Relaxed structures: Nb5Si2P

In Nb5Si2P, one P atom in 4 was replaced by As or Sb. All runs used one cell of 32 atoms, in which the atoms and the lattice relaxed.

Nb5Si2P (Fmmm), relaxed in HSE12s:
{"group": "Fmmm", "cell": {"a": 9.184, "b": 9.19, "c": 11.781}, "sites": [["Nb", "8e", 0.25, 0.25, 0], ["Nb", "16m", 0, 0.1665, 0.15], ["Nb", "16n", 0.1663, 0, 0.3496], ["P", "8f", 0.25, 0.25, 0.25], ["Si", "8g", 0.1293, 0, 0], ["Si", "8h", 0, 0.1291, 0.5]]}

As substituting for P in Nb5Si2P (Fmmm), 1 in 4, relaxed in r2SCAN:
{"group": "C222", "cell": {"a": 9.27, "b": 11.86, "c": 9.268}, "sites": [["As", "2b", 0, 0.5, 0], ["Nb", "4g", 0, 0.2491, 0], ["Nb", "4h", 0, 0.2496, 0.5], ["Nb", "8l", 0.0835, 0.1002, 0.7492], ["Nb", "8l", 0.0844, 0.3989, 0.7457], ["Nb", "8l", 0.2456, 0.101, 0.0843], ["Nb", "8l", 0.2492, 0.0999, 0.4161], ["P", "2a", 0, 0, 0], ["P", "2c", 0, 0.5, 0.5], ["P", "2d", 0, 0, 0.5], ["Si", "4k", 0.25, 0.25, 0.62], ["Si", "4k", 0.25, 0.25, 0.8784], ["Si", "8l", 0.1209, 0.2507, 0.2503]]}

As substituting for P in Nb5Si2P (Fmmm), 1 in 4, relaxed in PBEsol:
{"group": "C222", "cell": {"a": 9.207, "b": 11.795, "c": 9.206}, "sites": [["As", "2b", 0, 0.5, 0], ["Nb", "4g", 0, 0.249, 0], ["Nb", "4h", 0, 0.2497, 0.5], ["Nb", "8l", 0.0836, 0.0996, 0.7492], ["Nb", "8l", 0.0845, 0.3996, 0.7457], ["Nb", "8l", 0.2456, 0.1004, 0.0845], ["Nb", "8l", 0.2492, 0.0993, 0.416], ["P", "2a", 0, 0, 0], ["P", "2c", 0, 0.5, 0.5], ["P", "2d", 0, 0, 0.5], ["Si", "4k", 0.25, 0.25, 0.6195], ["Si", "4k", 0.25, 0.25, 0.879], ["Si", "8l", 0.1203, 0.2508, 0.2502]]}

As substituting for P in Nb5Si2P (Fmmm), 1 in 4, relaxed in HSE06:
{"group": "C222", "cell": {"a": 9.227, "b": 11.807, "c": 9.222}, "sites": [["As", "2b", 0, 0.5, 0], ["Nb", "4g", 0, 0.249, 0], ["Nb", "4h", 0, 0.2496, 0.5], ["Nb", "8l", 0.0836, 0.1, 0.7492], ["Nb", "8l", 0.0843, 0.399, 0.7457], ["Nb", "8l", 0.2456, 0.1008, 0.0843], ["Nb", "8l", 0.2492, 0.0996, 0.4161], ["P", "2a", 0, 0, 0], ["P", "2c", 0, 0.5, 0.5], ["P", "2d", 0, 0, 0.5], ["Si", "4k", 0.25, 0.25, 0.6196], ["Si", "4k", 0.25, 0.25, 0.8787], ["Si", "8l", 0.1206, 0.2507, 0.2503]]}

Sb substituting for P in Nb5Si2P (Fmmm), 1 in 4, relaxed in r2SCAN:
{"group": "C222", "cell": {"a": 9.324, "b": 11.887, "c": 9.322}, "sites": [["Nb", "4g", 0, 0.2474, 0], ["Nb", "4h", 0, 0.2488, 0.5], ["Nb", "8l", 0.0834, 0.1005, 0.7475], ["Nb", "8l", 0.0856, 0.397, 0.7387], ["Nb", "8l", 0.2387, 0.1031, 0.0851], ["Nb", "8l", 0.2477, 0.1001, 0.4161], ["P", "2a", 0, 0, 0], ["P", "2c", 0, 0.5, 0.5], ["P", "2d", 0, 0, 0.5], ["Sb", "2b", 0, 0.5, 0], ["Si", "4k", 0.25, 0.25, 0.6182], ["Si", "4k", 0.25, 0.25, 0.8769], ["Si", "8l", 0.1207, 0.252, 0.251]]}

Sb substituting for P in Nb5Si2P (Fmmm), 1 in 4, relaxed in PBEsol:
{"group": "C222", "cell": {"a": 9.261, "b": 11.817, "c": 9.261}, "sites": [["Nb", "4g", 0, 0.2473, 0], ["Nb", "4h", 0, 0.249, 0.5], ["Nb", "8l", 0.0834, 0.0999, 0.7476], ["Nb", "8l", 0.0859, 0.3979, 0.7385], ["Nb", "8l", 0.2384, 0.1024, 0.0854], ["Nb", "8l", 0.2477, 0.0995, 0.416], ["P", "2a", 0, 0, 0], ["P", "2c", 0, 0.5, 0.5], ["P", "2d", 0, 0, 0.5], ["Sb", "2b", 0, 0.5, 0], ["Si", "4k", 0.25, 0.25, 0.6177], ["Si", "4k", 0.25, 0.25, 0.8776], ["Si", "8l", 0.1201, 0.2522, 0.2508]]}

Sb substituting for P in Nb5Si2P (Fmmm), 1 in 4, relaxed in HSE06:
{"group": "C222", "cell": {"a": 9.281, "b": 11.831, "c": 9.278}, "sites": [["Nb", "4g", 0, 0.2471, 0], ["Nb", "4h", 0, 0.2487, 0.5], ["Nb", "8l", 0.0835, 0.1001, 0.7475], ["Nb", "8l", 0.0854, 0.3971, 0.7387], ["Nb", "8l", 0.2386, 0.1029, 0.085], ["Nb", "8l", 0.2477, 0.0998, 0.4161], ["P", "2a", 0, 0, 0], ["P", "2c", 0, 0.5, 0.5], ["P", "2d", 0, 0, 0.5], ["Sb", "2b", 0, 0.5, 0], ["Si", "4k", 0.25, 0.25, 0.6179], ["Si", "4k", 0.25, 0.25, 0.8771], ["Si", "8l", 0.1204, 0.252, 0.251]]}

Sb substituting for P in Nb5Si2P (Fmmm), 1 in 4, relaxed in HSE12s:
{"group": "C222", "cell": {"a": 9.269, "b": 11.815, "c": 9.266}, "sites": [["Nb", "4g", 0, 0.2472, 0], ["Nb", "4h", 0, 0.2487, 0.5], ["Nb", "8l", 0.0834, 0.1002, 0.7475], ["Nb", "8l", 0.0853, 0.3971, 0.7387], ["Nb", "8l", 0.2386, 0.103, 0.0849], ["Nb", "8l", 0.2477, 0.0998, 0.4161], ["P", "2a", 0, 0, 0], ["P", "2c", 0, 0.5, 0.5], ["P", "2d", 0, 0, 0.5], ["Sb", "2b", 0, 0.5, 0], ["Si", "4k", 0.25, 0.25, 0.618], ["Si", "4k", 0.25, 0.25, 0.877], ["Si", "8l", 0.1206, 0.2519, 0.251]]}
